Computed properties of BaNiCuSi (P-6m2)

This crystal was built from SrNiCuSi (P-6m2) by replacing Sr by Ba.

Method
r2SCAN: meta-GGA DFT (our DFT code), gave the structure
PBEsol: plane-wave DFT (our DFT code), relaxed for itself

Computing times, on virtual CPUs of a shared Intel Xeon server
Method | k-points | One run
r2SCAN (our DFT code) | 10×10×4 | 2.7 min on 1 CPU
PBEsol (our DFT code) | 10×10×4 | 1.8 min on 1 CPU
SCAN (VASP) | 10×10×4 | not given
SCAN+rVV10 (VASP) | 10×10×4 | not given
HSE06 (our DFT code) | 8×8×3 | 2 min on 4 CPUs
One run is the wall time to compute the 8-atom cell from scratch, at fixed geometry with those k-points, plus any analysis of its bands, orbitals and charges, which differs between methods.

The properties listed below are for a state with no moment on Ni. The resistivity is only the part that phonons cause in a perfect, ordered crystal, by the Boltzmann equation with harmonic phonons and no thermal expansion. In tests, half of 74 compounds measured 1.1 to 2 times r2SCAN's value, or 1.2 to 2.1 times PBEsol's, in part from their defects. A quarter measured more, carbides often several times as much, and a few about a third less than was computed. The mean over directions is the inverse of the mean conductivity, and is near a polycrystal's value.

Structure
data_BaNiCuSi
_symmetry_space_group_name_H-M 'P-6m2'
_symmetry_Int_Tables_number 187
_cell_length_a 4.099
_cell_length_b 4.099
_cell_length_c 11.225
_cell_angle_alpha 90
_cell_angle_beta 90
_cell_angle_gamma 120
loop_
_atom_site_label
_atom_site_fract_x
_atom_site_fract_y
_atom_site_fract_z
Si1 0.3333 0.6667 0.2564
Ni1 0.6667 0.3333 0.276
Cu1 0 0 0.2184
Ba1 0.6667 0.3333 0
Ba2 0 0 0.5

Stability
At 0 K, r2SCAN finds no imaginary vibration in a supercell of 256 atoms.

Properties
Property | r2SCAN | PBEsol
Formation energy (eV/atom) | −0.362 | −0.373
Volume per atom (Å³) | 20.42 | 19.87
Resistivity from phonons at 300 K (mean over directions), in μΩ cm | 20.5 | 21.8
Bulk modulus (GPa) | n/a | 73

It has no band gap in r2SCAN. It has none in HSE06 either.